Relaxed structures: Zn5S3Se2

Shear strain was applied to Zn5S3Se2 between [11-20] and [1-100]. The strain is the decrease of the right angle between them, in hundredths of a radian. Indices refer to the conventional cell of the ordered crystal (R3m). Only the atoms relaxed in the strained cells.

Zn5S3Se2 (R3m), relaxed in PBEsol (VASP):
{"group": "R3m", "cell": {"a": 3.865, "c": 47.485}, "sites": [["S", "3a", 0, 0, 0.0855], ["S", "3a", 0, 0, 0.2144], ["S", "3a", 0, 0, 0.4832], ["Se", "3a", 0, 0, 0.6853], ["Se", "3a", 0, 0, 0.9487], ["Zn", "3a", 0, 0, 0.1344], ["Zn", "3a", 0, 0, 0.2631], ["Zn", "3a", 0, 0, 0.5322], ["Zn", "3a", 0, 0, 0.7368], ["Zn", "3a", 0, 0, 0.9998]]}

Zn5S3Se2 (R3m), +1.5% shear strain between [11-20] and [1-100], relaxed in PBEsol (VASP):
10
Lattice="-1.9074 3.3328 0 -3.8651 -0.029 0 1.9242 -1.1013 15.8302" pbc="T T T"
Zn -0.011 -0.001 0.009
Se -0.011 0 2.437
Zn -3.845 2.202 3.333
S -3.846 2.204 5.649
Zn -1.911 1.103 6.385
S -1.898 1.103 8.715
Zn -3.835 2.204 9.446
S -3.847 2.201 11.771
Zn -0.011 -0.002 12.501
Se -0.026 -0.001 14.947

Zn5S3Se2 (R3m), +3% shear strain between [11-20] and [1-100], relaxed in PBEsol (VASP):
10
Lattice="-1.8823 3.3183 0 -3.8651 -0.058 0 1.9158 -1.0868 15.8302" pbc="T T T"
Zn -0.028 0 0.009
Se -0.022 -0.002 2.437
Zn -3.824 2.171 3.334
S -3.823 2.175 5.649
Zn -1.883 1.089 6.386
S -1.862 1.088 8.715
Zn -3.803 2.175 9.446
S -3.831 2.172 11.771
Zn -0.026 -0.001 12.501
Se -0.057 0 14.946

Zn5S3Se2 (R3m), +4.5% shear strain between [11-20] and [1-100], relaxed in PBEsol (VASP):
10
Lattice="-1.8572 3.3038 0 -3.8651 -0.087 0 1.9074 -1.0723 15.8302" pbc="T T T"
Zn -0.045 0.003 0.009
Se -0.036 -0.001 2.437
Zn -3.807 2.143 3.334
S -3.802 2.145 5.649
Zn -1.859 1.073 6.386
S -1.825 1.07 8.715
Zn -3.769 2.143 9.446
S -3.81 2.144 11.771
Zn -0.032 0 12.501
Se -0.089 0.003 14.946
